Relaxed structures: CaNi3Al2

In CaNi3Al2, a fraction x of the Ni atoms was replaced by Pt. Every composition used one cell of 6 atoms with 3 of these sites, and the atoms and the lattice relaxed.

CaNi3Al2 (P6/mmm), relaxed in LDA (VASP):
{"group": "P6/mmm", "cell": {"a": 5.148, "c": 3.726}, "sites": [["Al", "2c", "1/3", "2/3", 0], ["Ca", "1a", 0, 0, 0], ["Ni", "3g", 0, 0.5, 0.5]]}

CaNi3Al2 (P6/mmm), relaxed in GAM (VASP):
{"group": "P6/mmm", "cell": {"a": 5.221, "c": 3.885}, "sites": [["Al", "2c", "1/3", "2/3", 0], ["Ca", "1a", 0, 0, 0], ["Ni", "3g", 0, 0.5, 0.5]]}

CaNi2PtAl2 (Cmmm), relaxed in PBEsol (our DFT code):
{"group": "Cmmm", "cell": {"a": 5.162, "b": 9.41, "c": 3.827}, "sites": [["Al", "4i", 0, 0.3231, 0], ["Ca", "2a", 0, 0, 0], ["Ni", "4f", 0.25, 0.25, 0.5], ["Pt", "2c", 0, 0.5, 0.5]]}

CaNi2PtAl2 (Cmmm), relaxed in LDA (VASP):
{"group": "Cmmm", "cell": {"a": 5.105, "b": 9.346, "c": 3.793}, "sites": [["Al", "4i", 0, 0.3223, 0], ["Ca", "2a", 0, 0, 0], ["Ni", "4f", 0.25, 0.25, 0.5], ["Pt", "2c", 0, 0.5, 0.5]]}

CaNi2PtAl2 (Cmmm), relaxed in GAM (VASP):
{"group": "Cmmm", "cell": {"a": 5.156, "b": 9.478, "c": 3.95}, "sites": [["Al", "4i", 0, 0.3225, 0], ["Ca", "2a", 0, 0, 0], ["Ni", "4f", 0.25, 0.25, 0.5], ["Pt", "2c", 0, 0.5, 0.5]]}

CaNi2PtAl2 (Cmmm), relaxed in r2SCAN+rVV10 (our DFT code):
{"group": "Cmmm", "cell": {"a": 5.17, "b": 9.451, "c": 3.816}, "sites": [["Al", "4i", 0, 0.3229, 0], ["Ca", "2a", 0, 0, 0], ["Ni", "4f", 0.25, 0.25, 0.5], ["Pt", "2c", 0, 0.5, 0.5]]}

CaNi2PtAl2 (Cmmm), relaxed in HSE06 (our DFT code):
{"group": "Cmmm", "cell": {"a": 5.23, "b": 9.527, "c": 3.796}, "sites": [["Al", "4i", 0, 0.3241, 0], ["Ca", "2a", 0, 0, 0], ["Ni", "4f", 0.25, 0.25, 0.5], ["Pt", "2c", 0, 0.5, 0.5]]}

CaNiPt2Al2 (Cmmm), relaxed in PBEsol (our DFT code):
{"group": "Cmmm", "cell": {"a": 5.563, "b": 9.139, "c": 3.872}, "sites": [["Al", "4i", 0, 0.3436, 0], ["Ca", "2a", 0, 0, 0], ["Ni", "2c", 0, 0.5, 0.5], ["Pt", "4f", 0.25, 0.25, 0.5]]}

CaNiPt2Al2 (Cmmm), relaxed in GAM (VASP):
{"group": "Cmmm", "cell": {"a": 5.596, "b": 9.136, "c": 4.0}, "sites": [["Al", "4i", 0, 0.3437, 0], ["Ca", "2a", 0, 0, 0], ["Ni", "2c", 0, 0.5, 0.5], ["Pt", "4f", 0.25, 0.25, 0.5]]}

CaNiPt2Al2 (Cmmm), relaxed in r2SCAN+rVV10 (our DFT code):
{"group": "Cmmm", "cell": {"a": 5.585, "b": 9.155, "c": 3.858}, "sites": [["Al", "4i", 0, 0.3438, 0], ["Ca", "2a", 0, 0, 0], ["Ni", "2c", 0, 0.5, 0.5], ["Pt", "4f", 0.25, 0.25, 0.5]]}

CaNiPt2Al2 (Cmmm), relaxed in HSE06 (our DFT code):
{"group": "Cmmm", "cell": {"a": 5.615, "b": 9.225, "c": 3.853}, "sites": [["Al", "4i", 0, 0.3427, 0], ["Ca", "2a", 0, 0, 0], ["Ni", "2c", 0, 0.5, 0.5], ["Pt", "4f", 0.25, 0.25, 0.5]]}

CaPt3Al2 (P6/mmm), relaxed in GAM (VASP):
{"group": "P6/mmm", "cell": {"a": 5.582, "c": 4.033}, "sites": [["Al", "2c", "1/3", "2/3", 0], ["Ca", "1a", 0, 0, 0], ["Pt", "3g", 0, 0.5, 0.5]]}

CaPt3Al2 (P6/mmm), relaxed in r2SCAN+rVV10 (our DFT code):
{"group": "P6/mmm", "cell": {"a": 5.581, "c": 3.885}, "sites": [["Al", "2c", "1/3", "2/3", 0], ["Ca", "1a", 0, 0, 0], ["Pt", "3g", 0, 0.5, 0.5]]}
